Fe3CoSn8 (P422)

Fe3CoSn8 was modelled from FeSn2 (I4/mcm) by replacing 25% of the Fe by Co in an ordered pattern.

Method
The geometry is from r2SCAN (our DFT code, 500 eV cutoff) under symmetry constraints. Single-point runs followed with BLYP (VASP). Values from the machine-learned potential PET-OMat-S follow a separate relaxation.

Computing times, on virtual CPUs of a shared AMD EPYC server
Method | k-points | One run
r2SCAN (our DFT code) | 6×5×5 | 4.5 min on 1 CPU
BLYP (VASP) | 6×5×5 | not given
r2SCAN (our DFT code, second run) | 6×5×5 | 2.3 min on 1 CPU
PET-OMat-S | n/a | under 1 s on 1 CPU
PBEsol+DMFT (w2dynamics) | 6×6×6 | not given
One run is the wall time to compute the 12-atom cell from scratch, at fixed geometry with those k-points, plus any analysis of its bands, orbitals and charges, which differs between methods. DMFT's k-points and times are for primitive cells, which can have fewer atoms, and one run covers its bands and all the iterations of its loop.

r2SCAN tends to overstate a metal's moments. Bulk Fe3CoSn8 was computed with parallel spins. At its relaxed geometry under PBEsol, the lower of two antiparallel starts ends about 30 meV per magnetic atom lower, so the moment, gap and stability given are not the ground state's. That test may not hold for r2SCAN, which finds much larger moments.

Structure
The crystal is tetragonal (P422). Its primitive cell in fractional coordinates:
a, b, c = 5.324, 6.586, 6.586 Å; α, β, γ = 90°, 90°, 90°
Co 0.75 0 0
Fe 0.25 0.5 0.5
Fe 0.25 0 0
Fe 0.75 0.5 0.5
Sn 0.9983 0.3379 0.8391
Sn 0.5017 0.8391 0.3379
Sn 0.5017 0.1609 0.6621
Sn 0.9983 0.6621 0.1609
Sn 0.5017 0.6621 0.8391
Sn 0.9983 0.1609 0.3379
Sn 0.9983 0.8391 0.6621
Sn 0.5017 0.3379 0.1609

Stability
At 0 K, r2SCAN finds no imaginary vibration at the zone centre. In r2SCAN it is unstable against its elements.

Properties
Formation energy (eV/atom): r2SCAN gives 0.139, PET-OMat-S gives −0.009
Spin moment per atom (μB): r2SCAN gives 0.64, BLYP gives 0.47
Volume per atom (Å³): r2SCAN gives 19.25, PET-OMat-S gives 19.16
Bulk modulus (GPa): PET-OMat-S gives 75

It has no band gap in r2SCAN, and the states at the Fermi level are mainly Fe d and Sn p. Dynamical mean-field theory (PBEsol+DMFT in w2dynamics; U = 7.3 eV and J = 0.88 eV on Co d; U = 6.6 eV and J = 0.82 eV on Fe d) describes the paramagnet at 600 K. Such results depend on U and J. The paramagnet is a metal whose quasiparticles are damped, so its mass enhancement is rough. It has a mass enhancement of 3.5 and unscreened d moments of up to 1.6 μB.